Ti3CN2 (P-6m2)

This crystal was derived from W3CN2 (P-6m2; itself made from WN by substitution) by replacing W by Ti.

We optimised the atoms and lattice with plane-wave PBEsol in VASP, keeping the symmetry. For comparison we relaxed it with the machine-learned potential PET-OMat-S.

Computing times, on virtual CPUs of a shared server
Method | k-points | One run
PBEsol (VASP) | 15×15×4 | 72 s on 1 CPU
PET-OMat-S | n/a | under 1 s on 1 CPU
One run is the wall time to compute the 6-atom cell from scratch, at fixed geometry with those k-points, plus any analysis of its bands, orbitals and charges, which differs between methods.

The density of states is a broadened average over interpolated bands, and can be 20% or more from the value at the Fermi level itself. The formation energy's elemental references include diamond-cubic C.

The crystal is hexagonal (P-6m2). Its primitive cell in fractional coordinates:
a, b, c = 2.915, 2.915, 8.042 Å; α, β, γ = 90°, 90°, 120°
C 0.6667 0.3333 0
N 0.6667 0.3333 0.3374
N 0.6667 0.3333 0.6626
Ti 0 0 0.5
Ti 0 0 0.8338
Ti 0 0 0.1662

At 0 K, PET-OMat-S finds no imaginary vibration in a supercell of 24 atoms.

Property | Method and value
Formation energy (eV/atom) | PBEsol gives −1.127, PET-OMat-S gives −1.033
Volume per atom (Å³) | PBEsol gives 9.86, PET-OMat-S gives 10.14
Bulk modulus (GPa) | PET-OMat-S gives 238
Density of states at E_F (states/eV per atom) | PBEsol gives 0.77

It has no band gap in PBEsol, and the states at the Fermi level are mainly Ti d.

A sample of this composition has been made, with a cell that fits Fm-3m (Kickinger, 2018).